Relaxed structures: In2Al2GaAs5

In In2Al2GaAs5, every As atom was replaced by N, P or Sb. Each began in the structure of In2Al2GaAs5, and the atoms and the lattice relaxed within its symmetry.

In2Al2GaP5 (C2), held on the lattice of In2Al2GaAs5, relaxed in PBEsol (Quantum ESPRESSO):
{"group": "C2", "cell": {"a": 13.001, "b": 5.836, "c": 9.197, "beta": 134.75}, "sites": [["Al", "4c", 0.104, 0.9002, 0.8061], ["Ga", "2a", 0, 0.4027, 0], ["In", "4c", 0.2007, 0.3993, 0.6041], ["P", "2b", 0, 0.1188, 0.5], ["P", "4c", 0.0852, 0.65, 0.2821], ["P", "4c", 0.194, 0.1647, 0.0846]]}
